Relaxed structures: Ge2Si

In Ge2Si, every Ge atom was replaced by Sn or Pb. Each began in the structure of Ge2Si, and the atoms and the lattice relaxed within its symmetry.

Ge2Si (Imma), relaxed in r2SCAN (VASP):
{"group": "Imma", "cell": {"a": 3.95, "b": 11.856, "c": 5.589}, "sites": [["Ge", "8h", 0, 0.0863, 0.1212], ["Si", "4e", 0, 0.25, 0.868]]}

Ge2Si (Imma), relaxed in PBEsol (Quantum ESPRESSO):
{"group": "Imma", "cell": {"a": 3.947, "b": 11.846, "c": 5.585}, "sites": [["Ge", "8h", 0, 0.0863, 0.1212], ["Si", "4e", 0, 0.25, 0.8679]]}

Sn2Si (Imma), relaxed in r2SCAN (VASP):
{"group": "Imma", "cell": {"a": 4.326, "b": 13.15, "c": 6.21}, "sites": [["Si", "4e", 0, 0.25, 0.8478], ["Sn", "8h", 0, 0.0947, 0.108]]}

Sn2Si (Imma), relaxed in PBEsol (Quantum ESPRESSO):
{"group": "Imma", "cell": {"a": 4.306, "b": 13.079, "c": 6.181}, "sites": [["Si", "4e", 0, 0.25, 0.8459], ["Sn", "8h", 0, 0.0948, 0.1072]]}

Pb2Si (Imma), unstable to distortion according to a learned potential, relaxed in PBEsol (Quantum ESPRESSO):
{"group": "Imma", "cell": {"a": 3.696, "b": 14.438, "c": 7.171}, "sites": [["Pb", "8h", 0, 0.1002, 0.9263], ["Si", "4e", 0, 0.25, 0.1558]]}
